Magnetic moments of PrMnB3C (Pbam)

The starting structure is that of LuNiB4 (Pbam), with Lu replaced by Pr, Ni replaced by Mn, and the B on one of its sites replaced by C.

VASP relaxed the atoms and the lattice in PBE, with PBE PAW potentials (B, C, Mn_pv, Pr_3), a 520 eV cutoff, Gaussian smearing of 0.1 eV and 5×3×7 k-points along the computed cell's own vectors. The spins are collinear and spin–orbit coupling is left out, so no moment has an orbital part. An atom's moment is the part within a sphere round it, so the atoms' moments needn't add up to the cell's. In a test, such moments on V to Ni lay typically 0.2 to 0.4 μB from measured ordered moments. In a test, a search of spin orders like the one below ended with antiparallel spins for three in four known antiferromagnets, and with parallel ones for seven in eight ferromagnets.

Computing times, on virtual CPUs of a shared Intel Xeon server
Method | k-points | Work | Runs | Total CPU time
PBE (VASP) | 5×3×7 | 1 cell of 24 atoms, relaxed | 6 | 2.7 h
A total includes any relaxation, mostly from another method's geometry, and further runs for band edges, spin states, other properties or references, whose cells and meshes can differ.

The 4f electrons of Pr are frozen in the core, as in Pr³⁺, so no computed moment includes theirs. By Hund's rules the free ion has 3.2 μB, from spin and orbit together, and a crystal's field can lower that. The PBE formation energy is against the pure elements, each relaxed by the same method, and has no fitted corrections. In a test on known compounds, such values lay typically 0.05 eV per atom from measured enthalpies, and over 0.18 in one case of ten. It doesn't show whether the crystal is stable against other compounds.

The crystal is orthorhombic (Pbam). Its 24-atom cell in POSCAR format:
PrMnB3C
1.0
5.8862 0 0
0 11.3151 0
0 0 3.6278
B C Mn Pr
12 4 4 4
Direct
0.8549 0.4631 0
0.1451 0.5369 0
0.3549 0.0369 0
0.6451 0.9631 0
0.9808 0.1909 0
0.0192 0.8091 0
0.4808 0.3091 0
0.5192 0.6909 0
0.8898 0.0461 0
0.1102 0.9539 0
0.3898 0.4539 0
0.6102 0.5461 0
0.784 0.317 0
0.216 0.6829 0
0.284 0.183 0
0.716 0.8171 0
0.6284 0.4129 0.5
0.3716 0.5871 0.5
0.1284 0.0871 0.5
0.8716 0.9129 0.5
0.6265 0.1497 0.5
0.3735 0.8503 0.5
0.1265 0.3503 0.5
0.8735 0.6497 0.5

Spin moments in μB, without the 4f electrons of Pr, in the same order of atoms:
PBE: −0.01 −0.01 0.01 0.01 0.02 0.02 −0.02 −0.02 0.04 0.04 −0.04 −0.04 −0.02 −0.02 0.02 0.02 1.77 1.77 −1.77 −1.77 0.02 0.02 −0.02 −0.02

Net spin moment of the 24-atom cell, without the 4f electrons of Pr: PBE gives 0.00 μB
Formation energy: PBE gives −0.259 eV/atom
Volume: PBE gives 10.07 Å³ per atom

In PBE the state given has antiparallel spins that cancel, and no gap or one of under 0.1 eV. Its spins started with sizes of 4 μB on Mn. The crystal was first relaxed from a start with parallel spins, and two other patterns of signs were then tried at that geometry. The lower lay 12 meV per atom of Mn below the first state, so it was relaxed in its turn and is the one given. The first had parallel spins, with a net moment of 6.51 μB for this cell. An order that wasn't tried may lie lower. The relaxation kept the symmetry of the atoms and their starting spins. Any distortions of under 0.02 Å were then averaged out.